Computed properties of Zn2InSc3O8 (R-3m)

This crystal was built from Zn2InAl3O8 (R-3m; itself made from ZnAl2O4 by substitution) by replacing Al by Sc.

How was it computed?
r2SCAN: meta-GGA DFT (VASP), gave the structure
PBEsol: plane-wave DFT (Quantum ESPRESSO), relaxed for itself
MACE-MPA-0: machine-learned potential, relaxed for itself

Computing times, on virtual CPUs of a shared server
Method | k-points | One run
r2SCAN (VASP) | 6×6×6 | not given
r2SCAN (GPAW) | 6×6×6 | 51 min on 8 CPUs
PBEsol (Quantum ESPRESSO) | 6×6×6 | not given
SCAN (GPAW) | 6×6×6 | 69 min on 8 CPUs
MACE-MPA-0 | n/a | under 1 s on 1 CPU
One run is the wall time to compute the 14-atom cell from scratch, at fixed geometry with those k-points, plus any analysis of its bands, orbitals and charges, which differs between methods.

What does the calculation predict?
Property | Method and value
Band gap (eV) | r2SCAN gives 3.52, PBEsol gives 2.93
Formation energy (eV/atom) | r2SCAN gives −2.842, PBEsol gives −2.630, MACE-MPA-0 gives −2.698
Volume per atom (Å³) | r2SCAN gives 12.17, PBEsol gives 11.96, MACE-MPA-0 gives 12.49
Bulk modulus (GPa) | MACE-MPA-0 gives 149
Harmonic-mean electron mass (m_e) | r2SCAN gives 0.363, PBEsol gives 0.345

In r2SCAN the valence edge is mainly O p; the conduction edge is mainly Zn s, O s and Sc d.

What is known of its stability?
At 0 K, MACE-MPA-0 finds no imaginary vibration at the zone centre.

Where are the atoms?
The crystal is trigonal (R-3m). Its primitive cell in POSCAR format:
Zn2InSc3O8
1.0
3.1151 1.7985 5.0688
-3.1151 1.7985 5.0688
0 -3.5971 5.0688
O Sc Zn In
8 3 2 1
Direct
0.2533 0.2533 0.7283
0.2717 0.7467 0.7467
0.7407 0.7407 0.7407
0.7467 0.2717 0.7467
0.2593 0.2593 0.2593
0.2533 0.7283 0.2533
0.7467 0.7467 0.2717
0.7283 0.2533 0.2533
0.5 0 0.5
0 0.5 0.5
0.5 0.5 0
0.1253 0.1253 0.1253
0.8747 0.8747 0.8747
0.5 0.5 0.5